Relaxed structures: C2H4N2O2

In C2H4N2O2, every O atom was replaced by S, Se or Te. Each began in the structure of C2H4N2O2, and the atoms and the lattice relaxed within its symmetry.

C2H4N2S2 (P21/c), relaxed in HSE06+D3 (VASP):
{"group": "P2_1/c", "cell": {"a": 3.982, "b": 7.825, "c": 8.421, "beta": 107.64}, "sites": [["C", "4e", 0.1508, 0.6758, 0.6365], ["H", "4e", 0.0727, 0.6904, 0.124], ["H", "4e", 0.2198, 0.1393, 0.0905], ["N", "4e", 0.0265, 0.0849, 0.994], ["S", "4e", 0.4531, 0.6022, 0.8018]]}

C2H4N2S2 (P21/c), relaxed in rVV10 (our DFT code):
{"group": "P2_1/c", "cell": {"a": 3.891, "b": 7.725, "c": 8.387, "beta": 106.24}, "sites": [["C", "4e", 0.1461, 0.6779, 0.6412], ["H", "4e", 0.0662, 0.6857, 0.1307], ["H", "4e", 0.2235, 0.1445, 0.0888], ["N", "4e", 0.0284, 0.087, 0.9924], ["S", "4e", 0.4489, 0.5992, 0.8076]]}

C2H4N2Se2 (P21/c), relaxed in HSE06+D3 (VASP):
{"group": "P2_1/c", "cell": {"a": 4.169, "b": 8.344, "c": 8.382, "beta": 107.6}, "sites": [["C", "4e", 0.183, 0.669, 0.6226], ["H", "4e", 0.1299, 0.7039, 0.1036], ["H", "4e", 0.1955, 0.1317, 0.0958], ["N", "4e", 0.0102, 0.0809, 0.9989], ["Se", "4e", 0.4995, 0.0973, 0.6949]]}

C2H4N2Se2 (P21/c), relaxed in rVV10 (our DFT code):
{"group": "P2_1/c", "cell": {"a": 4.113, "b": 8.366, "c": 8.179, "beta": 106.13}, "sites": [["C", "4e", 0.1959, 0.6704, 0.6222], ["H", "4e", 0.1492, 0.7016, 0.1017], ["H", "4e", 0.1933, 0.1346, 0.0974], ["N", "4e", 0.0053, 0.082, 0.9998], ["Se", "4e", 0.4848, 0.0972, 0.69]]}

C2H4N2Te2 (P21/c), relaxed in HSE06+D3 (VASP):
{"group": "P2_1/c", "cell": {"a": 4.447, "b": 8.979, "c": 8.731, "beta": 108.8}, "sites": [["C", "4e", 0.2093, 0.6571, 0.6063], ["H", "4e", 0.1696, 0.1228, 0.0985], ["H", "4e", 0.1764, 0.7247, 0.0798], ["N", "4e", 0.0041, 0.5752, 0.4969], ["Te", "4e", 0.4555, 0.0889, 0.6902]]}

C2H4N2Te2 (P21/c), relaxed in rVV10 (our DFT code):
{"group": "P2_1/c", "cell": {"a": 4.341, "b": 8.91, "c": 8.562, "beta": 106.69}, "sites": [["C", "4e", 0.2108, 0.6604, 0.6076], ["H", "4e", 0.1742, 0.1263, 0.0973], ["H", "4e", 0.1757, 0.7196, 0.0823], ["N", "4e", 0.0035, 0.5769, 0.4974], ["Te", "4e", 0.4504, 0.0907, 0.6854]]}
